Relaxed structures: BaSrZr2O6

Biaxial strain was applied to BaSrZr2O6 in the (001) plane. Positive strain is tensile. The atoms and the rest of the lattice relaxed, so that the only stress is the imposed one.

BaSrZr2O6 (Pmm2), unstable to distortion according to a learned potential, relaxed in r2SCAN:
{"group": "Pmm2", "cell": {"a": 4.176, "b": 8.349, "c": 4.179}, "sites": [["Ba", "1d", 0.5, 0.5, 0.4244], ["O", "1a", 0, 0, 0.9418], ["O", "1b", 0, 0.5, 0.9313], ["O", "2g", 0, 0.2437, 0.4297], ["O", "2h", 0.5, 0.2434, 0.9346], ["Sr", "1c", 0.5, 0, 0.4044], ["Zr", "2g", 0, 0.2467, 0.9248]]}

BaSrZr2O6 (Pmm2), -1.5% biaxial strain in the (001) plane, relaxed in r2SCAN (doubtful):
{"group": "Pmm2", "cell": {"a": 4.113, "b": 8.224, "c": 4.229}, "sites": [["Ba", "1d", 0.5, 0.5, 0.4162], ["O", "1a", 0, 0, 0.9573], ["O", "1b", 0, 0.5, 0.9373], ["O", "2g", 0, 0.2436, 0.432], ["O", "2h", 0.5, 0.244, 0.9445], ["Sr", "1c", 0.5, 0, 0.3824], ["Zr", "2g", 0, 0.247, 0.9169]]}

BaSrZr2O6 (Pmm2), -1.5% biaxial strain in the (001) plane, relaxed in PBE:
{"group": "Pmm2", "cell": {"a": 4.134, "b": 8.264, "c": 4.275}, "sites": [["Ba", "1d", 0.5, 0.5, 0.4082], ["O", "1a", 0, 0, 0.9651], ["O", "1b", 0, 0.5, 0.9419], ["O", "2g", 0, 0.2445, 0.4351], ["O", "2h", 0.5, 0.2446, 0.9516], ["Sr", "1c", 0.5, 0, 0.3668], ["Zr", "2g", 0, 0.2472, 0.9123]]}

BaSrZr2O6 (Pmm2), -0.75% biaxial strain in the (001) plane, relaxed in r2SCAN (doubtful):
{"group": "Pmm2", "cell": {"a": 4.144, "b": 8.287, "c": 4.201}, "sites": [["Ba", "1d", 0.5, 0.5, 0.4213], ["O", "1a", 0, 0, 0.9486], ["O", "1b", 0, 0.5, 0.9337], ["O", "2g", 0, 0.2436, 0.4306], ["O", "2h", 0.5, 0.2437, 0.9385], ["Sr", "1c", 0.5, 0, 0.3945], ["Zr", "2g", 0, 0.2469, 0.9218]]}

BaSrZr2O6 (Pmm2), -0.75% biaxial strain in the (001) plane, relaxed in PBE:
{"group": "Pmm2", "cell": {"a": 4.166, "b": 8.327, "c": 4.241}, "sites": [["Ba", "1d", 0.5, 0.5, 0.4141], ["O", "1a", 0, 0, 0.9594], ["O", "1b", 0, 0.5, 0.9382], ["O", "2g", 0, 0.2448, 0.4335], ["O", "2h", 0.5, 0.2441, 0.9465], ["Sr", "1c", 0.5, 0, 0.3738], ["Zr", "2g", 0, 0.2472, 0.9173]]}

BaSrZr2O6 (Pmm2), +0.75% biaxial strain in the (001) plane, relaxed in r2SCAN:
{"group": "Pmm2", "cell": {"a": 4.207, "b": 8.412, "c": 4.162}, "sites": [["Ba", "1d", 0.5, 0.5, 0.4261], ["O", "1a", 0, 0, 0.9369], ["O", "1b", 0, 0.5, 0.9299], ["O", "2g", 0, 0.2439, 0.4291], ["O", "2h", 0.5, 0.2431, 0.9321], ["Sr", "1c", 0.5, 0, 0.4119], ["Zr", "2g", 0, 0.2466, 0.9264]]}

BaSrZr2O6 (Pmm2), +0.75% biaxial strain in the (001) plane, relaxed in PBE:
{"group": "Pmm2", "cell": {"a": 4.229, "b": 8.453, "c": 4.195}, "sites": [["Ba", "1d", 0.5, 0.5, 0.4205], ["O", "1a", 0, 0, 0.9517], ["O", "1b", 0, 0.5, 0.9341], ["O", "2g", 0, 0.2453, 0.4319], ["O", "2h", 0.5, 0.2434, 0.9406], ["Sr", "1c", 0.5, 0, 0.3825], ["Zr", "2g", 0, 0.247, 0.923]]}

BaSrZr2O6 (Pmm2), +1.5% biaxial strain in the (001) plane, relaxed in r2SCAN (doubtful):
{"group": "Pmm2", "cell": {"a": 4.238, "b": 8.475, "c": 4.146}, "sites": [["Ba", "1d", 0.5, 0.5, 0.4267], ["O", "1a", 0, 0, 0.935], ["O", "1b", 0, 0.5, 0.9294], ["O", "2g", 0, 0.2443, 0.4289], ["O", "2h", 0.5, 0.2427, 0.9313], ["Sr", "1c", 0.5, 0, 0.4144], ["Zr", "2g", 0, 0.2464, 0.927]]}

BaSrZr2O6 (Pmm2), +1.5% biaxial strain in the (001) plane, relaxed in PBE:
{"group": "Pmm2", "cell": {"a": 4.26, "b": 8.516, "c": 4.178}, "sites": [["Ba", "1d", 0.5, 0.5, 0.4219], ["O", "1a", 0, 0, 0.9503], ["O", "1b", 0, 0.5, 0.9333], ["O", "2g", 0, 0.2457, 0.4317], ["O", "2h", 0.5, 0.2431, 0.9397], ["Sr", "1c", 0.5, 0, 0.3831], ["Zr", "2g", 0, 0.2468, 0.9244]]}

BaSrZr2O6 (Pmm2), +1.5% biaxial strain in the (001) plane, other dimensions held, relaxed in r2SCAN (doubtful):
{"group": "Pmm2", "cell": {"a": 4.238, "b": 8.475, "c": 4.179}, "sites": [["Ba", "1d", 0.5, 0.5, 0.4244], ["O", "1a", 0, 0, 0.9444], ["O", "1b", 0, 0.5, 0.9314], ["O", "2g", 0, 0.2446, 0.4305], ["O", "2h", 0.5, 0.243, 0.9361], ["Sr", "1c", 0.5, 0, 0.3962], ["Zr", "2g", 0, 0.2465, 0.9252]]}

BaSrZr2O6 (Pmm2), +1.5% biaxial strain in the (001) plane, other dimensions held, relaxed in PBE:
{"group": "Pmm2", "cell": {"a": 4.26, "b": 8.516, "c": 4.215}, "sites": [["Ba", "1d", 0.5, 0.5, 0.4185], ["O", "1a", 0, 0, 0.9558], ["O", "1b", 0, 0.5, 0.9354], ["O", "2g", 0, 0.2461, 0.4335], ["O", "2h", 0.5, 0.2435, 0.9436], ["Sr", "1c", 0.5, 0, 0.3713], ["Zr", "2g", 0, 0.247, 0.9224]]}
